Crystal record: LiPdVF6 (P-31c)

The starting structure is that of LiPdAlF6 (P-31c), with Al replaced by V.

Method
VASP relaxed the atoms and the lattice in PBE+U, with PBE PAW potentials (Li_sv, F, V_pv, Pd), a 520 eV cutoff, Gaussian smearing of 0.05 eV, U = 3.25 eV on V d and 5×5×3 k-points along the computed cell's own vectors. r2SCAN was run once at that geometry, with no U, from the same starting spins. The spins are collinear and spin–orbit coupling is left out, so no moment has an orbital part. An atom's moment is the part within a sphere round it, so the atoms' moments needn't add up to the cell's. In a test, such moments on V to Ni lay typically 0.2 to 0.4 μB from measured ordered moments. In a test, a search of spin orders like the one below ended with antiparallel spins for three in four known antiferromagnets, and with parallel ones for seven in eight ferromagnets.

Computing times, on virtual CPUs of a shared server
Method | k-points | Work | Runs | Total CPU time
PBE+U (VASP) | 5×5×3 | 1 cell of 18 atoms, relaxed | 17 | 13 h
r2SCAN (VASP) | 5×5×3 | 1 cell of 18 atoms, fixed geometry | 1 | 4.4 h
A total includes any relaxation, mostly from another method's geometry, and further runs for band edges, spin states, other properties or references, whose cells and meshes can differ.

The PBE+U formation energy is against the pure elements, each relaxed by the same method but with no U on V. It includes the fitted corrections of Wang et al. (2021) that the Materials Project uses: −0.462 eV for each F and −1.700 eV for each V. In a test on known compounds, such values lay typically 0.05 eV per atom from measured enthalpies, and over 0.18 in one case of ten. It doesn't show whether the crystal is stable against other compounds.

Structure
The crystal is trigonal (P-31c). Its 18-atom cell in POSCAR format:
LiPdVF6
1.0
5.2082 0 0
-2.6041 4.5104 0
0 0 9.3593
Li F V Pd
2 12 2 2
Direct
0.3322 0.6642 0.2491
0.6656 0.3309 0.7491
0.3574 0.3455 0.1337
0.6404 0.987 0.6337
0.0095 0.6496 0.6337
0.3468 0.3561 0.6337
0.651 0.6391 0.3645
0.651 0.0081 0.1337
0.9883 0.6391 0.1337
0.9883 0.3455 0.3645
0.3468 0.987 0.8645
0.3574 0.0081 0.3645
0.6404 0.6496 0.8645
0.0095 0.3561 0.8645
0.6656 0.3309 0.2491
0.3322 0.6642 0.7491
0.9989 0.9976 0.9991
0.9989 0.9976 0.4991

Spin moments in μB, in the same order of atoms:
PBE+U: 0.00 0.00 −0.06 −0.06 −0.06 −0.06 −0.06 −0.06 −0.06 −0.06 −0.06 −0.06 −0.06 −0.06 1.80 1.80 −1.46 −1.46
r2SCAN: 0.00 0.00 −0.05 −0.05 −0.05 −0.05 −0.05 −0.05 −0.05 −0.05 −0.05 −0.05 −0.05 −0.05 1.73 1.73 −1.51 −1.52

Results
Property | Method and value
Net spin moment of the 18-atom cell | PBE+U gives 0.00 μB, r2SCAN gives 0.00 μB
Formation energy | PBE+U gives −2.624 eV/atom
Volume | PBE+U gives 12.21 Å³ per atom

In PBE+U the state given has antiparallel spins that cancel, and a gap at the computed k-points. Its spins started with sizes of 3 μB on V. The crystal was first relaxed from a start with parallel spins, and one other pattern of signs was then tried at that geometry. The first state was taken further. The other had antiparallel spins that cancel, and lay 84 meV per atom of V above it. An order that wasn't tried may lie lower. While the symmetry was kept, the lowest of these states had partly filled d levels and no gap. So it was relaxed again with no symmetry, which lets the d orbitals fill otherwise. That lowered it by 79 meV per atom, and gave the structure and values here. The orders weren't compared again. Any distortions of under 0.02 Å were then averaged out.